Relaxed structures: Ni3Al5

Biaxial strain was applied to Ni3Al5 in the (001) plane. Positive strain is tensile. The atoms and the rest of the lattice relaxed, so that the only stress is the imposed one.

Ni3Al5 (P4/mmm), -2% biaxial strain in the (001) plane, relaxed in PBEsol (VASP):
{"group": "P4/mmm", "cell": {"a": 3.761, "c": 7.11}, "sites": [["Al", "1a", 0, 0, 0], ["Al", "4i", 0, 0.5, 0.2715], ["Ni", "1b", 0, 0, 0.5], ["Ni", "1c", 0.5, 0.5, 0], ["Ni", "1d", 0.5, 0.5, 0.5]]}

Ni3Al5 (P4/mmm), -1% biaxial strain in the (001) plane, relaxed in PBEsol (VASP):
{"group": "P4/mmm", "cell": {"a": 3.8, "c": 7.016}, "sites": [["Al", "1a", 0, 0, 0], ["Al", "4i", 0, 0.5, 0.2719], ["Ni", "1b", 0, 0, 0.5], ["Ni", "1c", 0.5, 0.5, 0], ["Ni", "1d", 0.5, 0.5, 0.5]]}

Ni3Al5 (P4/mmm), +1% biaxial strain in the (001) plane, relaxed in PBEsol (VASP):
{"group": "P4/mmm", "cell": {"a": 3.877, "c": 6.803}, "sites": [["Al", "1a", 0, 0, 0], ["Al", "4i", 0, 0.5, 0.2726], ["Ni", "1b", 0, 0, 0.5], ["Ni", "1c", 0.5, 0.5, 0], ["Ni", "1d", 0.5, 0.5, 0.5]]}

Ni3Al5 (P4/mmm), +2% biaxial strain in the (001) plane, relaxed in PBEsol (VASP):
{"group": "P4/mmm", "cell": {"a": 3.915, "c": 6.679}, "sites": [["Al", "1a", 0, 0, 0], ["Al", "4i", 0, 0.5, 0.2731], ["Ni", "1b", 0, 0, 0.5], ["Ni", "1c", 0.5, 0.5, 0], ["Ni", "1d", 0.5, 0.5, 0.5]]}

Ni3Al5 (P4/mmm), +2% biaxial strain in the (001) plane, other dimensions held, relaxed in PBEsol (VASP):
{"group": "P4/mmm", "cell": {"a": 3.915, "c": 6.91}, "sites": [["Al", "1a", 0, 0, 0], ["Al", "4i", 0, 0.5, 0.2741], ["Ni", "1b", 0, 0, 0.5], ["Ni", "1c", 0.5, 0.5, 0], ["Ni", "1d", 0.5, 0.5, 0.5]]}
